Crystal record: ZrV2PtS8 (P3m1)

ZrV2PtS8 was built from ZrTi2PtS8 (P3m1; itself made from ZrS2 by substitution) by replacing Ti by V.

Method
r2SCAN+D3(BJ): meta-GGA DFT (VASP), gave the structure
rev-vdW-DF2: plane-wave DFT (VASP), relaxed for itself

Computing times, on virtual CPUs of a shared Intel Xeon server
Method | k-points | One run
r2SCAN+D3(BJ) (VASP) | 11×11×2 | not given
r2SCAN+D3(BJ) (GPAW) | 11×11×2 | 7.2 min on 8 CPUs
rev-vdW-DF2 (VASP) | 11×11×2 | not given
OFR2 (VASP) | 11×11×2 | not given
PBEsol+DMFT (w2dynamics) | 12×12×2 | not given
One run is the wall time to compute the 12-atom cell from scratch, at fixed geometry with those k-points, plus any analysis of its bands, orbitals and charges, which differs between methods. DMFT's k-points and times are for primitive cells, which can have fewer atoms, and one run covers its bands and all the iterations of its loop.

r2SCAN+D3(BJ) tends to overstate a metal's moments. The formation energy's elemental references include the S8 molecule. The density of states is a broadened average over interpolated bands, and can be 20% or more from the value at the Fermi level itself. The spins were started parallel, and another order may lie lower.

Structure
The crystal is trigonal (P3m1). Its primitive cell in fractional coordinates:
a, b, c = 3.461, 3.461, 22.055 Å; α, β, γ = 90°, 90°, 120°
S 0.6667 0.3333 0.1787
S 0.3333 0.6667 0.0497
S 0.6667 0.3333 0.4467
S 0.3333 0.6667 0.318
S 0.6667 0.3333 0.692
S 0.3333 0.6667 0.5678
S 0.6667 0.3333 0.9343
S 0.3333 0.6667 0.8129
V 0 0 0.5071
V 0 0 0.7525
Zr 0 0 0.2485
Pt 0 0 0.9918

Properties
Method | Formation energy (eV/atom) | Spin moment per atom (μB) | Volume per atom (Å³) | Density of states within 0.4 eV of E_F (states/eV per atom)
r2SCAN+D3(BJ) | −1.076 | 0.17 | 19.06 | 0.39
rev-vdW-DF2 | −0.991 | 0.17 | 18.85 | 0.46

It has no band gap in r2SCAN+D3(BJ), and the states at the Fermi level are mainly V d. The hybrid HSE06+D3(BJ) in the program VASP has no result, as it failed a test of convergence. Dynamical mean-field theory (PBEsol+DMFT in w2dynamics; U = 4.9 eV and J = 0.64 eV on V d; a static U of 3 eV on S p) describes the paramagnet at 600 K. Such results depend on U and J, and some true Mott insulators stay metals. The paramagnet is a metal whose quasiparticles are damped, so its mass enhancement is rough. It has a mass enhancement of 1.8 and unscreened d moments of up to 0.9 μB.